Eu2CdP2 (Cmc21)

The starting structure is that of Sr2CdAs2 (Cmc21), with Sr replaced by Eu, and As replaced by P.

Method
VASP relaxed the atoms and the lattice in PBE+U, with PBE PAW potentials (P, Cd, Eu), a 520 eV cutoff, Gaussian smearing of 0.1 eV, U = 6 eV on Eu f and 6×4×6 k-points along the computed cell's own vectors. The spins are collinear and spin–orbit coupling is left out, so no moment has an orbital part. An atom's moment is the part within a sphere round it, so the atoms' moments needn't add up to the cell's. In a test, a search of spin orders like the one below ended with antiparallel spins for three in four known antiferromagnets, and with parallel ones for seven in eight ferromagnets.

Computing times, on virtual CPUs of a shared Intel Xeon server
Method | k-points | Work | Runs | Total CPU time
PBE+U (VASP) | 6×4×6 | 1 cell of 10 atoms, relaxed | 7 | 44 h
A total includes any relaxation, mostly from another method's geometry, and further runs for band edges, spin states, other properties or references, whose cells and meshes can differ.

The PBE+U formation energy is against the pure elements, each relaxed by the same method, and has no fitted corrections. In a test on known compounds, such values lay typically 0.05 eV per atom from measured enthalpies, and over 0.18 in one case of ten. It doesn't show whether the crystal is stable against other compounds.

Results
Net spin moment of the 10-atom cell: PBE+U gives 28.00 μB
Formation energy: PBE+U gives −0.934 eV/atom
Volume: PBE+U gives 26.50 Å³ per atom

In PBE+U the state given has parallel spins, and a gap at the computed k-points. Its spins started with sizes of 7 μB on Eu. The crystal was first relaxed from a start with parallel spins, and two other patterns of signs were then tried at that geometry. The first state is the one given. The nearest other had antiparallel spins that cancel, and lay 1 meV per atom of Eu above it. So small a difference leaves the true order open. The relaxation kept the symmetry of the atoms and their starting spins. Any distortions of under 0.02 Å were then averaged out.

Structure
The crystal is orthorhombic, Cmc21 (No. 36), with a = 4.319 Å, b = 16.444 Å, c = 7.463 Å. These and the sites are of the conventional cell, and the computed one has 10 atoms.

Element | Site | Position | Spin moment in PBE+U (μB)
P | 4a | 0, 0.0611, 0.0605 | −0.06
P | 4a | 0, 0.3225, 0.0119 | −0.04
Cd | 4a | 0, 0.0971, 0.4193 | 0.00
Eu | 4a | 0, 0.4617, 0.2626 | 6.72
Eu | 4a | 0, 0.7026, 0.1113 | 6.73